Tetragonal Ir2CoPt from first principles

The starting structure is a calculated one from the Alexandria database (agm003176158).

Method
Our DFT code relaxed the cell in PBEsol, with our DFT code's soft PAW datasets, plane waves to 420 eV, Gaussian smearing of 0.1 eV. That geometry also served for the hybrid HSE06 (our DFT code). A copy was also relaxed with the machine-learned potential PET-OMat-S.

Computing times, on virtual CPUs of a shared AMD EPYC server
Method | k-points | One run
PBEsol (our DFT code) | 13×13×5 | 45 s on 1 CPU
r2SCAN (VASP) | 13×13×5 | not given
OFR2 (VASP) | 13×13×5 | not given
HSE06 (our DFT code) | 12×12×5 | 84 s on 8 CPUs
PET-OMat-S | n/a | under 1 s on 1 CPU
PBEsol+DMFT (w2dynamics) | 14×14×6 | not given
One run is the wall time to compute the 4-atom cell from scratch, at fixed geometry with those k-points, plus any analysis of its bands, orbitals and charges, which differs between methods. DMFT's k-points and times are for primitive cells, which can have fewer atoms, and one run covers its bands and all the iterations of its loop.

HSE06 tends to make a metal's bands too wide and its moments too large, so a GGA is often nearer to measurement. The density of states is a broadened average over interpolated bands, and can be 20% or more from the value at the Fermi level itself. Bulk Ir2CoPt was computed with parallel spins. At its relaxed geometry under PBEsol, one antiparallel start ends within 15 meV per magnetic atom, so the true order is left open.

Structure
data_Ir2CoPt
_symmetry_space_group_name_H-M 'P4mm'
_symmetry_Int_Tables_number 99
_cell_length_a 2.691
_cell_length_b 2.691
_cell_length_c 7.42
_cell_angle_alpha 90
_cell_angle_beta 90
_cell_angle_gamma 90
loop_
_atom_site_label
_atom_site_fract_x
_atom_site_fract_y
_atom_site_fract_z
Co1 0 0 0.0003
Ir1 0 0 0.5147
Ir2 0.5 0.5 0.7673
Pt1 0.5 0.5 0.2434

Properties
Property | Method and value
Formation energy (eV/atom) | PBEsol gives 0.019, PET-OMat-S gives 0.012
Spin moment per atom (μB) | PBEsol gives 0.34, HSE06 gives 0.47
Volume per atom (Å³) | PBEsol gives 13.43, PET-OMat-S gives 13.93
Bulk modulus (GPa) | PBEsol gives 308, PET-OMat-S gives 232
Density of states at E_F (states/eV per atom) | PBEsol gives 1.12, HSE06 gives 0.54
Shear modulus (GPa) | PBEsol gives 174, PET-OMat-S gives 140

It has no band gap in PBEsol, and the states at the Fermi level are mainly Ir d and Co d. It has none in HSE06 either. With 17×17×6 k-points in place of 13×13×5, PBEsol gives a spin moment per atom of 0.38 μB. Dynamical mean-field theory (PBEsol+DMFT in w2dynamics; U = 7.3 eV and J = 0.88 eV on Co d) describes the paramagnet at 600 K. Such results depend on U and J. The paramagnet is a Fermi liquid. It has a mass enhancement of 1.6 and no large unscreened d moment.

Stability
At 0 K, PBEsol finds no imaginary vibration at the zone centre.